Relaxed structures: NiCuAl2

In NiCuAl2, every Ni atom was replaced by Rh or Ir. Each began in the structure of NiCuAl2, and the atoms and the lattice relaxed within its symmetry.

IrCuAl2 (P4/mmm), held on the lattice of NiCuAl2, relaxed in PBEsol (VASP):
{"group": "P4/mmm", "cell": {"a": 2.886, "c": 5.89}, "sites": [["Al", "2h", 0.5, 0.5, 0.2573], ["Cu", "1b", 0, 0, 0.5], ["Ir", "1a", 0, 0, 0]]}

IrCuAl2 (P4/mmm), held on the lattice of NiCuAl2, relaxed in LDA (GPAW):
{"group": "P4/mmm", "cell": {"a": 2.857, "c": 5.83}, "sites": [["Al", "2h", 0.5, 0.5, 0.2584], ["Cu", "1b", 0, 0, 0.5], ["Ir", "1a", 0, 0, 0]]}
